Monoclinic HfZr4TiSn2 from first principles

This crystal was modelled from Ti3Sn (Pm-3m) by replacing 83.3% of the Ti by Zr in an ordered pattern, then replacing 20% of the Zr by Hf in an ordered pattern.

How was it computed?
We optimised the atoms and lattice with plane-wave r2SCAN in our DFT code, keeping the symmetry. For comparison we relaxed it with PBEsol (our DFT code), the machine-learned potential PET-OMat-S and GAM (VASP).

Computing times, on virtual CPUs of a shared AMD EPYC server
Method | k-points | One run
r2SCAN (our DFT code) | 8×8×8 | 3.2 min on 1 CPU
PBEsol (our DFT code) | 8×8×8 | 2.1 min on 1 CPU
GAM (VASP) | 8×8×8 | not given
PET-OMat-S | n/a | under 1 s on 1 CPU
One run is the wall time to compute the 8-atom cell from scratch, at fixed geometry with those k-points, plus any analysis of its bands, orbitals and charges, which differs between methods.

GAM is a nonseparable gradient functional of the Minnesota family, made for molecules, including those with transition metals. The density of states is a broadened average over interpolated bands, and can be 20% or more from the value at the Fermi level itself.

Where are the atoms?
The crystal is monoclinic (C2/m). Its primitive cell in POSCAR format:
HfZr4TiSn2
1.0
4.4159 0.0014 4.3901
4.4159 0.0014 -4.3901
4.4173 4.4344 0
Hf Zr Ti Sn
1 4 1 2
Direct
0.5 0 0
0 0.5 0
0 0 0.5
0.5 0.5 0.5
0.5 0 0.5
0 0.5 0.5
0 0 0
0.5 0.5 0

What is known of its stability?
At 0 K, r2SCAN finds no imaginary vibration at the zone centre.

What does the calculation predict?
Property | r2SCAN | PBEsol | PET-OMat-S | GAM
Formation energy (eV/atom) | −0.343 | −0.369 | −0.317 | −0.310
Volume per atom (Å³) | 21.49 | 20.74 | 21.64 | 21.65
Bulk modulus (GPa) | n/a | 112 | 98 | n/a
Density of states within 0.4 eV of E_F (states/eV per atom) | 1.13 | 1.23 | n/a | 1.28
Shear modulus (GPa) | n/a | 34 | 29 | n/a
Debye temperature from elasticity (K) | n/a | 246 | 230 | n/a

It has no band gap in r2SCAN, and the states at the Fermi level are mainly Zr d and Ti d.